Relaxed structures: W2MoO9

Biaxial strain was applied to W2MoO9 in the (010) plane. Positive strain is tensile. Indices refer to the conventional cell of the ordered crystal (Cmmm). On the hexagonal axes of the simpler crystal in which Mo and W aren't told apart, (010) is of the type {10-10}. The atoms and the rest of the lattice relaxed, so that the only stress is the imposed one.

W2MoO9 (Cmmm), +1% biaxial strain in the (010) plane, relaxed in PBEsol (GPAW):
{"group": "Cmmm", "cell": {"a": 7.467, "b": 12.734, "c": 3.834}, "sites": [["Mo", "2b", 0, 0.5, 0], ["O", "2c", 0, 0.5, 0.5], ["O", "4f", 0.25, 0.25, 0.5], ["O", "4i", 0, 0.2153, 0], ["O", "8p", 0.1763, 0.3929, 0], ["W", "4e", 0.25, 0.25, 0]]}

W2MoO9 (Cmmm), +2% biaxial strain in the (010) plane, relaxed in PBEsol (GPAW):
{"group": "Cmmm", "cell": {"a": 7.541, "b": 12.694, "c": 3.872}, "sites": [["Mo", "2b", 0, 0.5, 0], ["O", "2c", 0, 0.5, 0.5], ["O", "4f", 0.25, 0.25, 0.5], ["O", "4i", 0, 0.2161, 0], ["O", "8p", 0.1754, 0.3929, 0], ["W", "4e", 0.25, 0.25, 0]]}

W2MoO9 (Cmmm), +3% biaxial strain in the (010) plane, relaxed in PBEsol (GPAW):
{"group": "Cmmm", "cell": {"a": 7.615, "b": 12.655, "c": 3.91}, "sites": [["Mo", "2b", 0, 0.5, 0], ["O", "2c", 0, 0.5, 0.5], ["O", "4f", 0.25, 0.25, 0.5], ["O", "4i", 0, 0.2167, 0], ["O", "8p", 0.1744, 0.393, 0], ["W", "4e", 0.25, 0.25, 0]]}

W2MoO9 (Cmmm), +3% biaxial strain in the (010) plane, other dimensions held, relaxed in PBEsol (GPAW):
{"group": "Cmmm", "cell": {"a": 7.615, "b": 12.774, "c": 3.91}, "sites": [["Mo", "2b", 0, 0.5, 0], ["O", "2c", 0, 0.5, 0.5], ["O", "4f", 0.25, 0.25, 0.5], ["O", "4i", 0, 0.2172, 0], ["O", "8p", 0.1735, 0.3923, 0], ["W", "4e", 0.25, 0.25, 0]]}
